Relaxed structures: GaAl3P4

One point defect at a time was put into GaAl3P4: Al vacancy (site 2 of 2); P vacancy (next to 4 Al). The perfect cell has 32 atoms. Its lattice was held, and the atoms relaxed.

GaAl3P4 (Amm2), relaxed in r2SCAN (VASP):
{"group": "Amm2", "cell": {"a": 3.867, "b": 7.733, "c": 10.93}, "sites": [["Al", "2a", 0, 0, 0.4999], ["Al", "4e", 0.5, 0.2495, 0.25], ["Ga", "2a", 0, 0, 0.9999], ["P", "2b", 0.5, 0, 0.3752], ["P", "2b", 0.5, 0, 0.8746], ["P", "4d", 0, 0.2498, 0.6252]]}

GaAl3P4 (Amm2), relaxed in PBEsol (VASP):
{"group": "Amm2", "cell": {"a": 3.864, "b": 7.728, "c": 10.922}, "sites": [["Al", "2a", 0, 0, 0.5], ["Al", "4e", 0.5, 0.2497, 0.25], ["Ga", "2a", 0, 0, 0.9999], ["P", "2b", 0.5, 0, 0.3751], ["P", "2b", 0.5, 0, 0.8751], ["P", "4d", 0, 0.2498, 0.1249]]}

A neutral Al vacancy (site 2 of 2) in GaAl3P4 (Amm2), 32-atom cell, spin-polarized, relaxed in r2SCAN (VASP):
{"group": "Cmm2", "cell": {"a": 7.734, "b": 15.465, "c": 10.93}, "sites": [["Al", "2b", 0, 0.5, 0.5016], ["Al", "4e", 0, 0.2502, 0.9999], ["Al", "8f", 0.2481, 0.3756, 0.2515], ["Al", "8f", 0.2491, 0.122, 0.7477], ["Ga", "2a", 0, 0, 0.0001], ["Ga", "2b", 0, 0.5, 0.9992], ["Ga", "4e", 0, 0.25, 0.504], ["P", "4c", 0.25, 0.25, 0.1259], ["P", "4c", 0.25, 0.25, 0.628], ["P", "4d", 0.2458, 0, 0.6199], ["P", "4d", 0.2495, 0.5, 0.1255], ["P", "4e", 0, 0.1249, 0.8751], ["P", "4e", 0, 0.1293, 0.3726], ["P", "4e", 0, 0.3749, 0.376], ["P", "4e", 0, 0.3751, 0.8745]]}

A neutral Al vacancy (site 2 of 2) in GaAl3P4 (Amm2), 32-atom cell, spin-polarized, relaxed in PBEsol (VASP):
{"group": "Cmm2", "cell": {"a": 7.729, "b": 15.455, "c": 10.922}, "sites": [["Al", "2b", 0, 0.5, 0.5005], ["Al", "4e", 0, 0.2511, 0.0004], ["Al", "8f", 0.2463, 0.1241, 0.2541], ["Al", "8f", 0.2484, 0.1221, 0.7458], ["Ga", "2a", 0, 0, 0], ["Ga", "2b", 0, 0.5, 0.9997], ["Ga", "4e", 0, 0.2473, 0.5005], ["P", "4c", 0.25, 0.25, 0.1271], ["P", "4c", 0.25, 0.25, 0.6256], ["P", "4d", 0.2403, 0, 0.6155], ["P", "4d", 0.2498, 0.5, 0.1253], ["P", "4e", 0, 0.1196, 0.3824], ["P", "4e", 0, 0.1251, 0.875], ["P", "4e", 0, 0.3739, 0.375], ["P", "4e", 0, 0.376, 0.8732]]}

A neutral P vacancy (next to 4 Al) in GaAl3P4 (Amm2), 32-atom cell, spin-polarized, relaxed in r2SCAN (VASP):
{"group": "Cmm2", "cell": {"a": 7.734, "b": 15.465, "c": 10.93}, "sites": [["Al", "4c", 0.25, 0.25, 0.9958], ["Al", "4d", 0.246, 0, 0.5032], ["Al", "4e", 0, 0.1248, 0.2516], ["Al", "4e", 0, 0.1291, 0.751], ["Al", "4e", 0, 0.3744, 0.2496], ["Al", "4e", 0, 0.3965, 0.7424], ["Ga", "4c", 0.25, 0.25, 0.5034], ["Ga", "4d", 0.2473, 0, 0], ["P", "2a", 0, 0, 0.1274], ["P", "2a", 0, 0, 0.6294], ["P", "2b", 0, 0.5, 0.1249], ["P", "4e", 0, 0.2491, 0.1231], ["P", "4e", 0, 0.2595, 0.6285], ["P", "8f", 0.2472, 0.3767, 0.8716], ["P", "8f", 0.2491, 0.3752, 0.3774]]}

A neutral P vacancy (next to 4 Al) in GaAl3P4 (Amm2), 32-atom cell, spin-polarized, relaxed in PBEsol (VASP):
{"group": "Cmm2", "cell": {"a": 7.729, "b": 15.455, "c": 10.922}, "sites": [["Al", "4c", 0.25, 0.25, 0.9954], ["Al", "4d", 0.2454, 0.5, 0.5102], ["Al", "4e", 0, 0.1237, 0.2535], ["Al", "4e", 0, 0.1287, 0.7511], ["Al", "4e", 0, 0.3743, 0.2496], ["Al", "4e", 0, 0.3951, 0.7374], ["Ga", "4c", 0.25, 0.25, 0.5016], ["Ga", "4d", 0.248, 0, 0.9994], ["P", "2a", 0, 0, 0.126], ["P", "2a", 0, 0, 0.6294], ["P", "2b", 0, 0.5, 0.1242], ["P", "4e", 0, 0.2481, 0.1236], ["P", "4e", 0, 0.2585, 0.6267], ["P", "8f", 0.2451, 0.377, 0.8705], ["P", "8f", 0.2478, 0.3763, 0.3791]]}
